Relaxed structures: ZnV2O6

Hydrostatic pressure was applied to ZnV2O6. The atoms and the lattice relaxed at each pressure.

ZnV2O6 (C2/m), at 2 GPa, relaxed in r2SCAN (VASP):
{"group": "C2/m", "cell": {"a": 9.209, "b": 3.494, "c": 6.502, "beta": 112.89}, "sites": [["O", "4i", 0.0259, 0, 0.7149], ["O", "4i", 0.1575, 0.5, 0.1081], ["O", "4i", 0.1907, 0.5, 0.5635], ["V", "4i", 0.1865, 0, 0.6492], ["Zn", "2a", 0, 0, 0]]}

ZnV2O6 (C2/m), at 2 GPa, relaxed in PBEsol (GPAW):
{"group": "C2/m", "cell": {"a": 9.194, "b": 3.486, "c": 6.491, "beta": 112.95}, "sites": [["O", "4i", 0.0262, 0, 0.7159], ["O", "4i", 0.1567, 0.5, 0.1072], ["O", "4i", 0.1901, 0.5, 0.5624], ["V", "4i", 0.1869, 0, 0.6504], ["Zn", "2a", 0, 0, 0]]}

ZnV2O6 (C2/m), at 4 GPa, relaxed in r2SCAN (VASP):
{"group": "C2/m", "cell": {"a": 9.167, "b": 3.489, "c": 6.454, "beta": 113.25}, "sites": [["O", "4i", 0.0235, 0, 0.7127], ["O", "4i", 0.1578, 0.5, 0.1058], ["O", "4i", 0.1903, 0.5, 0.5632], ["V", "4i", 0.1853, 0, 0.648], ["Zn", "2a", 0, 0, 0]]}

ZnV2O6 (C2/m), at 4 GPa, relaxed in PBEsol (GPAW):
{"group": "C2/m", "cell": {"a": 9.149, "b": 3.48, "c": 6.441, "beta": 113.36}, "sites": [["O", "4i", 0.0235, 0, 0.7135], ["O", "4i", 0.1571, 0.5, 0.1047], ["O", "4i", 0.1895, 0.5, 0.5619], ["V", "4i", 0.1855, 0, 0.6491], ["Zn", "2a", 0, 0, 0]]}

ZnV2O6 (C2/m), at 6 GPa, relaxed in r2SCAN (VASP):
{"group": "C2/m", "cell": {"a": 9.125, "b": 3.482, "c": 6.415, "beta": 113.47}, "sites": [["O", "4i", 0.0216, 0, 0.7113], ["O", "4i", 0.158, 0.5, 0.1035], ["O", "4i", 0.19, 0.5, 0.563], ["V", "4i", 0.1846, 0, 0.6475], ["Zn", "2a", 0, 0, 0]]}

ZnV2O6 (C2/m), at 6 GPa, relaxed in PBEsol (GPAW):
{"group": "C2/m", "cell": {"a": 9.107, "b": 3.473, "c": 6.4, "beta": 113.6}, "sites": [["O", "4i", 0.0216, 0, 0.712], ["O", "4i", 0.1573, 0.5, 0.1022], ["O", "4i", 0.1892, 0.5, 0.5616], ["V", "4i", 0.1848, 0, 0.6487], ["Zn", "2a", 0, 0, 0]]}

ZnV2O6 (C2/m), at 8 GPa, relaxed in r2SCAN (VASP):
{"group": "C2/m", "cell": {"a": 9.086, "b": 3.475, "c": 6.38, "beta": 113.64}, "sites": [["O", "4i", 0.0201, 0, 0.7102], ["O", "4i", 0.1581, 0.5, 0.1014], ["O", "4i", 0.1898, 0.5, 0.5629], ["V", "4i", 0.1841, 0, 0.6473], ["Zn", "2a", 0, 0, 0]]}

ZnV2O6 (C2/m), at 8 GPa, relaxed in PBEsol (GPAW):
{"group": "C2/m", "cell": {"a": 9.067, "b": 3.465, "c": 6.364, "beta": 113.76}, "sites": [["O", "4i", 0.02, 0, 0.7109], ["O", "4i", 0.1574, 0.5, 0.0998], ["O", "4i", 0.1889, 0.5, 0.5614], ["V", "4i", 0.1843, 0, 0.6486], ["Zn", "2a", 0, 0, 0]]}
